Ge2Zn2S3Te (Cm)

This crystal was modelled from Pb2Sn2S3Te (Cm; itself made from PbS by substitution) by replacing Pb by Ge, then replacing Sn by Zn.

Method
PBEsol: plane-wave DFT (GPAW), gave the structure
r2SCAN: meta-GGA DFT (VASP), at the PBEsol geometry
GAM: plane-wave DFT (VASP), at the PBEsol geometry

Computing times, on virtual CPUs of a shared Intel Xeon server
Method | k-points | One run
PBEsol (GPAW) | 7×7×4 | 9.2 min on 2 CPUs
GAM (VASP) | 7×7×4 | not given
r2SCAN (VASP) | 7×7×4 | not given
One run is the wall time to compute the 8-atom cell from scratch, at fixed geometry with those k-points, plus any analysis of its bands, orbitals and charges, which differs between methods.

A machine-learned potential finds that this structure, once disturbed, distorts and gains at least 36 meV per atom. Spin-orbit coupling is left out of the properties listed below, though the crystal holds Te. The formation energy's elemental references include the S8 molecule. GAM is a nonseparable gradient functional of the Minnesota family, made for molecules, including those with transition metals. GAM typically makes a semiconductor's gap 0.7 eV too narrow.

Structure
The crystal is monoclinic, Cm (No. 8), with a = 13.501 Å, b = 3.820 Å, c = 6.530 Å, β = 102.6°. Its sites are S 2a (0.1095, 0, 0.348), 2a (0.8458, 0, 0.643), 2a (0.3614, 0, 0.175); Zn 2a (0.5226, 0, 0.429), 2a (0.2923, 0, 0.796); Te 2a (0.6099, 0, 0.834); Ge 2a (0.0030, 0, 0.997), 2a (0.7555, 0, 0.277).

Properties
Property | Method and value
Band gap (eV) | PBEsol gives 0.00, r2SCAN gives 0.19, GAM gives 0.28
Formation energy (eV/atom) | PBEsol gives −0.333
Volume per atom (Å³) | PBEsol gives 20.55

It has no band gap in PBEsol. The machine-learned potential PET-MAD-S 1.6 has no result, as it relaxes the crystal to another structure.